Relaxed structures: K3P

Films of K3P with (0001) faces were cut to different thicknesses. Each has the bulk's composition, and bare surfaces. The in-plane lattice was held at the bulk's, and all atoms relaxed.

The (0001) surface of K3P (P63/mmc), 4.9 Å film, relaxed in LDA (Quantum ESPRESSO):
4
Lattice="5.4811 0 0 -2.7406 4.7468 0 0 0 16.2748" pbc="T T F"
K 0 3.165 6.456
K 0 0 8.137
P 2.741 1.582 8.137
K 0 3.165 9.819

The (0001) surface of K3P (P63/mmc), 9.7 Å film, relaxed in LDA (Quantum ESPRESSO):
8
Lattice="5.4811 0 0 -2.7406 4.7468 0 0 0 21.1267" pbc="T T F"
K 0 3.165 6.47
K 0 0 8.081
P 2.741 1.582 8.104
K 0 3.165 9.794
K 2.741 1.582 11.332
K 0 0 13.046
P 0 3.165 13.022
K 2.741 1.582 14.656

The (0001) surface of K3P (P63/mmc), 14.6 Å film, relaxed in LDA (Quantum ESPRESSO):
12
Lattice="5.4811 0 0 -2.7406 4.7468 0 0 0 25.9785" pbc="T T F"
K 0 3.165 6.455
K 0 0 8.068
P 2.741 1.582 8.098
K 0 3.165 9.768
K 2.741 1.582 11.335
K 0 0 12.989
P 0 3.165 12.989
K 2.741 1.582 14.643
K 0 3.165 16.211
K 0 0 17.91
P 2.741 1.582 17.881
K 0 3.165 19.523

The (0001) surface of K3P (P63/mmc), 19.4 Å film, relaxed in LDA (Quantum ESPRESSO):
16
Lattice="5.4811 0 0 -2.7406 4.7468 0 0 0 30.8303" pbc="T T F"
K 0 3.165 6.439
K 0 0 8.057
P 2.741 1.582 8.084
K 0 3.165 9.755
K 2.741 1.582 11.319
K 0 0 12.978
P 0 3.165 12.982
K 2.741 1.582 14.617
K 0 3.165 16.214
P 2.741 1.582 17.848
K 0 0 17.852
K 0 3.165 19.511
K 2.741 1.582 21.075
P 0 3.165 22.746
K 0 0 22.774
K 2.741 1.582 24.391
